Relaxed structures: HfSn3S4Se2Te2

Biaxial strain was applied to HfSn3S4Se2Te2 in the (001) plane. Positive strain is tensile. Indices refer to the conventional cell of the ordered crystal (Cm). The atoms and the rest of the lattice relaxed, so that the only stress is the imposed one.

HfSn3S4Se2Te2 (Cm), -0.8% biaxial strain in the (001) plane, relaxed in r2SCAN+D3(BJ) (VASP):
{"group": "Cm", "cell": {"a": 12.53, "b": 7.5, "c": 9.101, "beta": 133.06}, "sites": [["Hf", "2a", 0.2778, 0.5, 0.4908], ["S", "2a", 0.0337, 0, 0.8319], ["S", "2a", 0.0377, 0.5, 0.8399], ["S", "4b", 0.2863, 0.2446, 0.3269], ["Se", "2a", 0.4653, 0.5, 0.1737], ["Se", "2a", 0.4796, 0, 0.1918], ["Sn", "2a", 0.2551, 0, 0.5003], ["Sn", "4b", 0.4987, 0.2478, 0.9996], ["Te", "4b", 0.1905, 0.2671, 0.6592]]}

HfSn3S4Se2Te2 (Cm), -0.8% biaxial strain in the (001) plane, relaxed in rev-vdW-DF2 (VASP):
{"group": "Cm", "cell": {"a": 12.513, "b": 7.463, "c": 9.155, "beta": 132.68}, "sites": [["Hf", "2a", 0.2796, 0.5, 0.4874], ["S", "2a", 0.0327, 0, 0.8267], ["S", "2a", 0.0425, 0.5, 0.8444], ["S", "4b", 0.289, 0.2448, 0.326], ["Se", "2a", 0.4637, 0.5, 0.1779], ["Se", "2a", 0.4802, 0, 0.1972], ["Sn", "2a", 0.2569, 0, 0.5011], ["Sn", "4b", 0.4971, 0.2483, 0.9991], ["Te", "4b", 0.1862, 0.2753, 0.6575]]}

HfSn3S4Se2Te2 (Cm), -1.6% biaxial strain in the (001) plane, relaxed in r2SCAN+D3(BJ) (VASP):
{"group": "Cm", "cell": {"a": 12.429, "b": 7.439, "c": 9.1, "beta": 132.77}, "sites": [["Hf", "2a", 0.2781, 0.5, 0.4908], ["S", "2a", 0.0343, 0, 0.8318], ["S", "2a", 0.0388, 0.5, 0.8405], ["S", "4b", 0.2875, 0.2446, 0.3267], ["Se", "2a", 0.4643, 0.5, 0.1743], ["Se", "2a", 0.4789, 0, 0.1924], ["Sn", "2a", 0.2553, 0, 0.4994], ["Sn", "4b", 0.4984, 0.248, 0.9994], ["Te", "4b", 0.1893, 0.2674, 0.6593]]}

HfSn3S4Se2Te2 (Cm), -1.6% biaxial strain in the (001) plane, relaxed in rev-vdW-DF2 (VASP):
{"group": "Cm", "cell": {"a": 12.412, "b": 7.402, "c": 9.159, "beta": 132.43}, "sites": [["Hf", "2a", 0.2201, 0, 0.5121], ["S", "2a", 0.4564, 0, 0.1554], ["S", "2a", 0.4664, 0.5, 0.1731], ["S", "4b", 0.2097, 0.2551, 0.674], ["Se", "2a", 0.0206, 0.5, 0.8025], ["Se", "2a", 0.0375, 0, 0.8221], ["Sn", "2a", 0.243, 0.5, 0.4995], ["Sn", "4b", 0.0033, 0.2517, 0.0012], ["Te", "4b", 0.315, 0.2252, 0.3425]]}

HfSn3S4Se2Te2 (Cm), -2.4% biaxial strain in the (001) plane, relaxed in r2SCAN+D3(BJ) (VASP):
{"group": "Cm", "cell": {"a": 12.328, "b": 7.379, "c": 9.102, "beta": 132.51}, "sites": [["Hf", "2a", 0.2217, 0, 0.5092], ["S", "2a", 0.4601, 0, 0.1591], ["S", "2a", 0.4651, 0.5, 0.1682], ["S", "4b", 0.2112, 0.2554, 0.6733], ["Se", "2a", 0.0218, 0.5, 0.8073], ["Se", "2a", 0.0367, 0, 0.8253], ["Sn", "2a", 0.2443, 0.5, 0.5013], ["Sn", "4b", 0.0019, 0.2519, 0.0007], ["Te", "4b", 0.312, 0.2325, 0.3408]]}

HfSn3S4Se2Te2 (Cm), -2.4% biaxial strain in the (001) plane, relaxed in rev-vdW-DF2 (VASP):
{"group": "Cm", "cell": {"a": 12.311, "b": 7.342, "c": 9.164, "beta": 132.2}, "sites": [["Hf", "2a", 0.292, 0, 0.5116], ["S", "2a", 0.1998, 0.5, 0.155], ["S", "2a", 0.2073, 0, 0.1727], ["S", "4b", 0.4656, 0.255, 0.6741], ["Se", "2a", 0.2809, 0, 0.8023], ["Se", "2a", 0.2835, 0.5, 0.8224], ["Sn", "2a", 0.2572, 0.5, 0.5002], ["Sn", "4b", 0.4978, 0.2483, 0.0014], ["Te", "4b", 0.0262, 0.2256, 0.3424]]}

HfSn3S4Se2Te2 (Cm), -2.4% biaxial strain in the (001) plane, other dimensions held, relaxed in r2SCAN+D3(BJ) (VASP):
{"group": "Cm", "cell": {"a": 12.328, "b": 7.379, "c": 9.003, "beta": 132.64}, "sites": [["Hf", "2a", 0.2225, 0, 0.5095], ["S", "2a", 0.4599, 0, 0.1603], ["S", "2a", 0.4645, 0.5, 0.1686], ["S", "4b", 0.2117, 0.2553, 0.6754], ["Se", "2a", 0.0224, 0.5, 0.8064], ["Se", "2a", 0.0366, 0, 0.8238], ["Sn", "2a", 0.2438, 0.5, 0.5006], ["Sn", "4b", 0.0016, 0.2518, 0.0003], ["Te", "4b", 0.3118, 0.2334, 0.3397]]}

HfSn3S4Se2Te2 (Cm), -2.4% biaxial strain in the (001) plane, other dimensions held, relaxed in rev-vdW-DF2 (VASP):
{"group": "Cm", "cell": {"a": 12.311, "b": 7.342, "c": 9.053, "beta": 132.24}, "sites": [["Hf", "2a", 0.2791, 0.5, 0.4874], ["S", "2a", 0.0346, 0, 0.8265], ["S", "2a", 0.0446, 0.5, 0.8431], ["S", "4b", 0.2909, 0.2452, 0.3232], ["Se", "2a", 0.462, 0.5, 0.1805], ["Se", "2a", 0.4783, 0, 0.1994], ["Sn", "2a", 0.2583, 0, 0.5007], ["Sn", "4b", 0.4965, 0.2484, 0.9991], ["Te", "4b", 0.184, 0.2722, 0.6588]]}
